Relaxed structures: TiSiC2

The amount of In in TiSiC2 was varied, by putting it in place of one Si atom (site 3 of 3) in cells of 36 and 24 atoms. In each cell the atoms and the lattice relaxed.

In substituting for Si (site 3 of 3) in TiSiC2 (P3m1), 11.1% In, relaxed in PBEsol (VASP):
{"group": "P31m", "cell": {"a": 5.565, "c": 15.939}, "sites": [["C", "1a", 0, 0, 0.1386], ["C", "1a", 0, 0, 0.6319], ["C", "2b", "1/3", "2/3", 0.1394], ["C", "2b", "1/3", "2/3", 0.6085], ["C", "3c", 0, 0.3302, 0.2934], ["C", "3c", 0, 0.3337, 0.9647], ["C", "3c", 0, 0.6286, 0.4483], ["C", "3c", 0, 0.6636, 0.7896], ["In", "1a", 0, 0, 0.4948], ["Si", "2b", "1/3", "2/3", 0.4908], ["Si", "3c", 0, 0.3327, 0.1731], ["Si", "3c", 0, 0.663, 0.3311], ["Ti", "1a", 0, 0, 0.0088], ["Ti", "2b", "1/3", "2/3", 0.0092], ["Ti", "3c", 0, 0.3318, 0.8358], ["Ti", "3c", 0, 0.6575, 0.6612]]}

In substituting for Si (site 3 of 3) in TiSiC2 (P3m1), 16.7% In, spin-polarized, relaxed in PBEsol (VASP):
24
Lattice="1.6068 -2.783 0 1.6068 2.783 0 0 0 32.3012" pbc="T T T"
C 1.607 -0.928 0.362
Ti 1.607 -0.928 2.412
C 1.607 0.928 3.153
Ti 1.607 0.928 5.2
C 0 0 5.94
In 0 0 8.1
C 1.607 0.928 9.224
Si 1.607 0.928 11.074
C 1.607 -0.928 11.674
Si 1.607 -0.928 13.593
C 0 0 14.136
Ti 0 0 16.207
C 1.607 -0.928 16.918
Ti 1.607 -0.928 18.967
C 1.607 0.928 19.707
Ti 1.607 0.928 21.747
C 0 0 22.471
Si 0 0 24.332
C 1.607 0.928 24.924
Si 1.607 0.928 26.836
C 1.607 -0.928 27.417
Si 1.607 -0.928 29.337
C 0 0 29.883
Ti 0 0 31.953
